Monoclinic La4S2TeSeH4 from first principles

This crystal was built from La2STeH2 (P-3m1) by replacing 50% of the Te by Se in an ordered pattern.

Method
Structure relaxed by r2SCAN in our DFT code. Also run on that structure: the hybrid HSE06 (our DFT code). Relaxed separately: PBEsol (our DFT code).

Computing times, on virtual CPUs of a shared AMD EPYC server
Method | k-points | One run
r2SCAN (our DFT code) | 6×6×6 | 2.5 min on 1 CPU
PBEsol (our DFT code) | 6×6×6 | 93 s on 1 CPU
r2SCAN+D4 (VASP) | 6×6×6 | not given
HSE06 (our DFT code) | 3×3×3 | 74 s on 1 CPU
M06-SX (VASP) | 3×3×3 | not given
One run is the wall time to compute the 12-atom cell from scratch, at fixed geometry with those k-points, plus any analysis of its bands, orbitals and charges, which differs between methods.

Spin-orbit coupling is left out of the properties listed below, though the crystal holds Te. The formation energy's elemental references include the S8 molecule.

Structure
{"space_group": "C2/m (No. 12)", "abc_angstrom": [17.607, 4.121, 7.15], "angles": [90, 113.88, 90], "sites": [["H", "4i", 0.1317, 0, 0.7984], ["H", "4i", 0.6327, 0, 0.3006], ["S", "4i", 0.2497, 0, 0.2479], ["Se", "2a", 0, 0, 0], ["Te", "2d", 0, 0.5, 0.5], ["La", "4i", 0.3687, 0, 0.0304], ["La", "4i", 0.1352, 0, 0.4649]]}

Properties
Band gap (eV): r2SCAN gives 2.33, HSE06 gives 2.73, PBEsol gives 1.69
Formation energy (eV/atom): r2SCAN gives −1.726, PBEsol gives −1.544
Volume per atom (Å³): r2SCAN gives 19.76, PBEsol gives 18.83
Mean static permittivity: r2SCAN gives 15.2, PBEsol gives 15.1
Bulk modulus (GPa): PBEsol gives 79

In r2SCAN the gap is indirect; the valence edge is mainly Te p, H s and Se p; the conduction edge is mainly La d and La f.

Stability
At 0 K, r2SCAN finds no imaginary vibration at the zone centre. Its r2SCAN energy of mixing from La2STeH2 and La2SSeH2 in the P-3m1 structure is +11 meV/atom.